Relaxed structures: SrCl2

The amount of Se in SrCl2 was varied, by putting it in place of one Cl atom in cells of 24, 12 and 6 atoms. In each cell the atoms and the lattice relaxed.

Se substituting for Cl in SrCl2 (Fm-3m), 6.25% Se, spin-polarized, relaxed in r2SCAN (VASP):
{"group": "F-43m", "cell": {"a": 14.051}, "sites": [["Cl", "4a", 0, 0, 0], ["Cl", "4b", 0, 0, 0.5], ["Cl", "4c", 0.25, 0.25, 0.25], ["Cl", "24f", 0, 0, 0.2502], ["Cl", "24g", 0.0019, 0.25, 0.25], ["Se", "4d", 0.25, 0.25, 0.75], ["Sr", "16e", 0.1225, 0.1225, 0.6225], ["Sr", "16e", 0.125, 0.125, 0.125]]}

Se substituting for Cl in SrCl2 (Fm-3m), 6.25% Se, spin-polarized, relaxed in PBE (VASP):
{"group": "F-43m", "cell": {"a": 14.15}, "sites": [["Cl", "4a", 0, 0, 0], ["Cl", "4b", 0, 0, 0.5], ["Cl", "4c", 0.25, 0.25, 0.25], ["Cl", "24f", 0, 0, 0.2503], ["Cl", "24g", 0.0018, 0.25, 0.25], ["Se", "4d", 0.25, 0.25, 0.75], ["Sr", "16e", 0.1226, 0.1226, 0.6226], ["Sr", "16e", 0.125, 0.125, 0.125]]}

Se substituting for Cl in SrCl2 (Fm-3m), 12.5% Se, spin-polarized, relaxed in r2SCAN (VASP):
{"group": "P-43m", "cell": {"a": 7.047}, "sites": [["Cl", "1a", 0, 0, 0], ["Cl", "3c", 0, 0.5, 0.5], ["Cl", "3d", 0, 0, 0.5], ["Se", "1b", 0.5, 0.5, 0.5], ["Sr", "4e", 0.2451, 0.2451, 0.7549]]}

Se substituting for Cl in SrCl2 (Fm-3m), 12.5% Se, spin-polarized, relaxed in PBE (VASP):
{"group": "P-43m", "cell": {"a": 7.096}, "sites": [["Cl", "1a", 0, 0, 0], ["Cl", "3c", 0, 0.5, 0.5], ["Cl", "3d", 0, 0, 0.5], ["Se", "1b", 0.5, 0.5, 0.5], ["Sr", "4e", 0.2452, 0.2452, 0.7548]]}

Se substituting for Cl in SrCl2 (Fm-3m), 25% Se, spin-polarized, relaxed in r2SCAN (VASP):
6
Lattice="0 -3.4758 -3.4758 0 -3.4758 3.4758 -7.4073 0 0" pbc="T T T"
Cl -5.555 -1.738 -1.738
Se -1.852 -1.738 -1.738
Sr -3.825 -3.476 0
Sr -7.286 0 0
Cl -5.555 -1.738 1.738
Cl -1.852 -1.738 1.738

Se substituting for Cl in SrCl2 (Fm-3m), 25% Se, spin-polarized, relaxed in PBE (VASP):
6
Lattice="0 -3.4975 -3.4975 0 -3.4975 3.4975 -7.4608 0 0" pbc="T T T"
Cl -5.596 -1.749 -1.749
Se -1.865 -1.749 -1.749
Sr -3.853 -3.498 0
Sr -7.338 0 0
Cl -5.596 -1.749 1.749
Cl -1.865 -1.749 1.749

Se substituting for Cl in SrCl2 (Fm-3m), 25% Se, spin-polarized, relaxed in PBEsol (Quantum ESPRESSO):
6
Lattice="0 -3.4204 -3.4204 0 -3.4204 3.4204 -7.3322 0 0" pbc="T T T"
Cl -5.499 -1.71 -1.71
Se -1.833 -1.71 -1.71
Sr -3.788 -3.42 0
Sr -7.21 0 0
Cl -5.499 -1.71 1.71
Cl -1.833 -1.71 1.71

Se substituting for Cl in SrCl2 (Fm-3m), 25% Se, spin-polarized, relaxed in rSCAN (GPAW):
6
Lattice="0 -3.4656 -3.4656 0 -3.4656 3.4656 -7.389 0 0" pbc="T T T"
Cl -5.542 -1.733 -1.733
Se -1.847 -1.733 -1.733
Sr -3.816 -3.466 0
Sr -7.268 0 0
Cl -5.542 -1.733 1.733
Cl -1.847 -1.733 1.733
